Hexagonal TbCo6Si6 from first principles

The starting structure is that of MgNi6Ge6 (P6/mmm), with Mg replaced by Tb, Ni replaced by Co, and Ge replaced by Si.

Method
VASP relaxed the atoms and the lattice in PBE, with PBE PAW potentials (Si, Co, Tb_3), a 520 eV cutoff, Gaussian smearing of 0.1 eV and 6×6×4 k-points along the computed cell's own vectors. The spins are collinear and spin–orbit coupling is left out, so no moment has an orbital part. An atom's moment is the part within a sphere round it, so the atoms' moments needn't add up to the cell's.

Computing times, on virtual CPUs of a shared Intel Xeon server
Method | k-points | Work | Runs | Total CPU time
PBE (VASP) | 6×6×4 | 1 cell of 13 atoms, relaxed | 5 | 88 min
A total includes any relaxation, mostly from another method's geometry, and further runs for band edges, spin states, other properties or references, whose cells and meshes can differ.

The 4f electrons of Tb are frozen in the core, as in Tb³⁺, so no computed moment includes theirs. By Hund's rules the free ion has 9 μB, from spin and orbit together, and a crystal's field can lower that. The PBE formation energy is against the pure elements, each relaxed by the same method, and has no fitted corrections. In a test on known compounds, such values lay typically 0.05 eV per atom from measured enthalpies, and over 0.18 in one case of ten. It doesn't show whether the crystal is stable against other compounds.

Results
Property | Method and value
Net spin moment of the 13-atom cell, without the 4f electrons of Tb | PBE gives 0.00 μB
Formation energy | PBE gives −0.547 eV/atom
Volume | PBE gives 12.43 Å³ per atom

In PBE the state given has no atom with a moment of 0.1 μB or more, and no gap or one of under 0.1 eV. Its spins started with sizes of 2.5 μB on Co. The crystal was first relaxed from a start with parallel spins, and two other patterns of signs were then tried at that geometry. Both ended with much the same moments as the first. An order that wasn't tried may lie lower. The relaxation kept the symmetry of the atoms and their starting spins. Any distortions of under 0.02 Å were then averaged out.

Structure
The crystal is hexagonal, P6/mmm (No. 191), with a = 4.948 Å, c = 7.620 Å. These and the sites are of the conventional cell, and the computed one has 13 atoms.

Element | Site | Position | Spin moment in PBE, without the 4f electrons of Tb (μB)
Si | 2c | 1/3, 2/3, 0 | 0.00
Si | 2d | 1/3, 2/3, 1/2 | 0.00
Si | 2e | 0, 0, 0.3492 | 0.00
Co | 6i | 0, 1/2, 0.2531 | 0.00
Tb | 1a | 0, 0, 0 | 0.00